Relaxed structures: FePdNi2

Shear strain was applied to FePdNi2 between [010] and [100]. The strain is the decrease of the right angle between them, in hundredths of a radian. Only the atoms relaxed in the strained cells.

FePdNi2 (Pmm2), +0.75% shear strain between [010] and [100], spin-polarized, relaxed in PBEsol (VASP):
{"group": "P2", "cell": {"a": 3.604, "b": 7.207, "c": 3.629, "beta": 90.43}, "sites": [["Fe", "1a", 0, 0.011, 0], ["Fe", "1a", 0, 0.4892, 0], ["Ni", "1b", 0, 0.2603, 0.5], ["Ni", "1b", 0, 0.7388, 0.5], ["Ni", "1c", 0.5, 0.2601, 0], ["Ni", "1d", 0.5, 0.4914, 0.5], ["Pd", "1c", 0.5, 0.7399, 0], ["Pd", "1d", 0.5, 0.0092, 0.5]]}

FePdNi2 (Pmm2), +1.5% shear strain between [010] and [100], spin-polarized, relaxed in PBEsol (VASP):
{"group": "P2", "cell": {"a": 3.604, "b": 7.207, "c": 3.629, "beta": 90.86}, "sites": [["Fe", "1a", 0, 0.011, 0], ["Fe", "1a", 0, 0.4892, 0], ["Ni", "1b", 0, 0.2603, 0.5], ["Ni", "1b", 0, 0.7388, 0.5], ["Ni", "1c", 0.5, 0.2601, 0], ["Ni", "1d", 0.5, 0.4914, 0.5], ["Pd", "1c", 0.5, 0.7399, 0], ["Pd", "1d", 0.5, 0.0092, 0.5]]}

FePdNi2 (Pmm2), +2.25% shear strain between [010] and [100], spin-polarized, relaxed in PBEsol (VASP):
{"group": "P2", "cell": {"a": 3.604, "b": 7.207, "c": 3.63, "beta": 91.29}, "sites": [["Fe", "1a", 0, 0.011, 0], ["Fe", "1a", 0, 0.4892, 0], ["Ni", "1b", 0, 0.2603, 0.5], ["Ni", "1b", 0, 0.7388, 0.5], ["Ni", "1c", 0.5, 0.2601, 0], ["Ni", "1d", 0.5, 0.4914, 0.5], ["Pd", "1c", 0.5, 0.7399, 0], ["Pd", "1d", 0.5, 0.0092, 0.5]]}
